Relaxed structures: In3Ga3P5As

The amount of Zn in In3Ga3P5As was varied, by putting it in place of one In atom (next to 2 As and 2 P) in cells of 36 and 24 atoms. In each cell the atoms and the lattice relaxed.

In3Ga3P5As (Cm), relaxed in PBE (VASP):
{"group": "Cm", "cell": {"a": 13.531, "b": 4.068, "c": 11.574, "beta": 115.32}, "sites": [["As", "2a", 0.1611, 0, 0.9597], ["Ga", "2a", 0.3359, 0, 0.6663], ["Ga", "2a", 0.4938, 0.5, 0.994], ["Ga", "2a", 0.4991, 0.5, 0.5044], ["In", "2a", 0.1649, 0.5, 0.821], ["In", "2a", 0.1661, 0.5, 0.3386], ["In", "2a", 0.3401, 0, 0.1736], ["P", "2a", 0.0012, 0.5, 0.1133], ["P", "2a", 0.1649, 0, 0.4745], ["P", "2a", 0.3406, 0.5, 0.7856], ["P", "2a", 0.3427, 0.5, 0.3063], ["P", "2a", 0.4897, 0, 0.6128]]}

Zn substituting for In (next to 2 As and 2 P) in In3Ga3P5As (Cm), 11.1% Zn, relaxed in PBE (VASP):
36
Lattice="6.7412 -6.0198 -0.0291 6.7412 6.0198 -0.0291 -4.9475 0 10.4944" pbc="T T T"
P 6.203 -4.008 1.156
P 6.19 0 1.167
P 6.203 4.008 1.156
In 3.714 -4.014 1.761
In 3.718 0 1.804
In 3.714 4.014 1.761
P 3.102 -2.015 3.2
P 9.861 0 3.171
P 3.102 2.015 3.2
In 7.301 -4.013 3.513
In 7.313 0 3.517
In 7.301 4.013 3.513
P 6.61 -2.008 4.951
P -0.113 0 4.988
P 6.61 2.008 4.951
Ga 4.225 -1.981 5.289
Ga -2.497 0 5.31
Ga 4.225 1.981 5.289
P 3.558 -4.011 6.417
P 3.558 4.011 6.417
P 3.623 0 6.503
Ga 7.955 -1.977 6.969
Ga 1.271 0 6.983
Ga 7.955 1.977 6.969
P 0.708 -2.01 8.235
P 7.325 0 8.214
P 0.708 2.01 8.235
Zn 4.951 0 8.466
In 4.909 -3.961 8.581
In 4.909 3.961 8.581
As 4.192 -1.84 9.968
As 4.192 1.84 9.968
As -2.601 0 10.064
Ga 8.434 0 10.342
Ga 1.772 -1.999 10.398
Ga 1.772 1.999 10.398

Zn substituting for In (next to 2 As and 2 P) in In3Ga3P5As (Cm), 16.7% Zn, relaxed in PBE (VASP):
24
Lattice="-6.7258 1.9956 0.0347 0.0011 7.9859 -0.0001 -1.7811 -1.9966 -10.4532" pbc="T T T"
P -2.307 -0.004 -9.276
P -2.334 3.996 -9.258
In -4.798 -0.01 -8.675
In -4.812 4 -8.646
P -5.413 1.984 -7.236
P -5.399 5.999 -7.207
In -1.225 -0.007 -6.915
In -1.217 4 -6.914
P -1.914 1.997 -5.479
P -1.906 5.988 -5.46
Ga -4.291 1.967 -5.142
Ga -4.288 6.018 -5.115
P -4.966 3.985 -4.01
P -4.907 7.992 -3.91
Ga -7.303 3.963 -3.425
Ga -7.261 8.016 -3.422
P -1.198 -0.003 -2.212
P -1.088 3.996 -2.226
Zn -3.562 7.99 -1.965
In -3.626 3.989 -1.836
As -4.353 1.844 -0.47
As -4.332 6.142 -0.463
Ga -0.026 4.003 -0.068
Ga -0.057 7.975 -0.1
